CaCoCO4 (Ccc2)

The starting structure is that of CaAlBO4 (Ccc2), with Al replaced by Co, and B replaced by C.

VASP relaxed the atoms and the lattice in PBE+U, with PBE PAW potentials (C, O, Ca_pv, Co), a 520 eV cutoff, Gaussian smearing of 0.05 eV, U = 3.32 eV on Co d and 3×3×4 k-points along the computed cell's own vectors. r2SCAN was run once at that geometry, with no U, from the same starting spins. The spins are collinear and spin–orbit coupling is left out, so no moment has an orbital part. An atom's moment is the part within a sphere round it, so the atoms' moments needn't add up to the cell's. In a test, such moments on V to Ni lay typically 0.2 to 0.4 μB from measured ordered moments. In a test, a search of spin orders like the one below ended with antiparallel spins for three in four known antiferromagnets, and with parallel ones for seven in eight ferromagnets.

Computing times, on virtual CPUs of a shared Intel Xeon server
Method | k-points | Work | Runs | Total CPU time
PBE+U (VASP) | 3×3×4 | 1 cell of 28 atoms, relaxed | 8 | 4.8 h
r2SCAN (VASP) | 3×3×4 | 1 cell of 28 atoms, fixed geometry | 1 | 86 min
A total includes any relaxation, mostly from another method's geometry, and further runs for band edges, spin states, other properties or references, whose cells and meshes can differ.

The PBE+U formation energy is against the pure elements, each relaxed by the same method but with no U on Co. It includes the fitted corrections of Wang et al. (2021) that the Materials Project uses: −0.687 eV for each O and −1.638 eV for each Co. In a test on known compounds, such values lay typically 0.05 eV per atom from measured enthalpies, and over 0.18 in one case of ten. It doesn't show whether the crystal is stable against other compounds.

The crystal is orthorhombic (Ccc2). Its 28-atom cell in extended XYZ format, in Å:
28
Lattice="4.332 -7.7153 0 4.332 7.7153 0 0 0 5.9746" pbc="T T T"
C 6.457 -1.516 3.133
C 2.207 -1.516 0.145
C 6.457 1.516 0.145
C 2.207 1.516 3.133
O 5.794 1.806 1.219
O 3.886 4.139 0.037
O 6.043 1.832 4.935
O 2.621 -1.832 4.935
O 6.043 -1.832 1.948
O 2.621 1.832 1.948
O 4.778 4.139 3.024
O 1.082 0.858 3.28
O 5.794 -1.806 4.207
O 4.778 -4.139 0.037
O 7.582 -0.858 3.28
O 3.886 -4.139 3.024
O 1.082 -0.858 0.292
O 2.87 -1.806 1.219
O 2.87 1.806 4.207
O 7.582 0.858 0.292
Ca 1.24 1.589 5.949
Ca 1.24 -1.589 2.962
Ca 7.424 -1.589 5.949
Ca 7.424 1.589 2.962
Co 4.433 -3.102 1.559
Co 4.231 3.102 1.559
Co 4.433 3.102 4.546
Co 4.231 -3.102 4.546

Spin moments in μB, in the same order of atoms:
PBE+U: 0.00 0.00 0.00 0.00 −0.03 0.00 0.02 −0.02 0.02 −0.02 0.00 0.00 −0.03 0.00 0.00 0.00 0.00 0.03 0.03 0.00 0.00 0.00 0.00 0.00 2.60 −2.60 2.60 −2.60
r2SCAN: 0.00 0.00 0.00 0.00 −0.04 0.00 0.03 −0.03 0.03 −0.03 0.00 0.00 −0.04 0.00 0.00 0.00 0.00 0.04 0.04 0.00 0.00 0.00 0.00 0.00 2.51 −2.51 2.51 −2.51

Net spin moment of the 28-atom cell: PBE+U gives 0.00 μB, r2SCAN gives 0.00 μB
Formation energy: PBE+U gives −2.188 eV/atom
Volume: PBE+U gives 14.26 Å³ per atom

In PBE+U the state given has antiparallel spins that cancel, and a gap at the computed k-points. Its spins started with sizes of 4 μB on Co. The crystal was first relaxed from a start with parallel spins, and two other patterns of signs were then tried at that geometry. The lower lay 62 meV per atom of Co below the first state, so it was relaxed in its turn and is the one given. The first had parallel spins, with a net moment of 12.00 μB for this cell. An order that wasn't tried may lie lower. The relaxation kept the symmetry of the atoms and their starting spins. Any distortions of under 0.02 Å were then averaged out.